Nb2Ir9Rh (P4/mmm)

The starting structure is a calculated one from the Alexandria database (agm005872772).

Structure relaxed by r2SCAN in our DFT code. Relaxed separately: PBEsol (our DFT code), the machine-learned potential PET-OMat-S and the hybrid HSE06 (our DFT code).

Computing times, on virtual CPUs of a shared AMD EPYC server
Method | k-points | One run
r2SCAN (our DFT code) | 9×9×3 | 65 s on 1 CPU
r2SCAN (VASP) | 9×9×3 | not given
PBEsol (our DFT code) | 9×9×3 | 40 s on 1 CPU
r2SCAN+rVV10 (VASP) | 9×9×3 | not given
HSE06 (our DFT code) | 9×9×3 | 75 s on 8 CPUs
PET-OMat-S | n/a | under 1 s on 1 CPU
One run is the wall time to compute the 12-atom cell from scratch, at fixed geometry with those k-points, plus any analysis of its bands, orbitals and charges, which differs between methods.

HSE06 tends to make a metal's bands too wide and its moments too large, so a GGA is often nearer to measurement. The density of states is a broadened average over interpolated bands, and can be 20% or more from the value at the Fermi level itself.

{"space_group": "P4/mmm (No. 123)", "abc_angstrom": [3.879, 3.879, 11.645], "angles": [90, 90, 90], "sites": [["Nb", "2g", 0, 0, 0.3303], ["Rh", "1a", 0, 0, 0], ["Ir", "1c", 0.5, 0.5, 0], ["Ir", "2e", 0, 0.5, 0.5], ["Ir", "2h", 0.5, 0.5, 0.333], ["Ir", "4i", 0, 0.5, 0.1653]]}

Method | Formation energy (eV/atom) | Bulk modulus (GPa) | Density of states within 0.4 eV of E_F (states/eV per atom) | Shear modulus (GPa)
r2SCAN | −0.419 | n/a | 0.76 | n/a
PBEsol | −0.383 | 349 | 0.79 | 216
PET-OMat-S | −0.368 | 306 | n/a | 189
HSE06 | −0.485 | 357 | 0.57 | 226

At 0 K, PBEsol finds no imaginary vibration at the zone centre.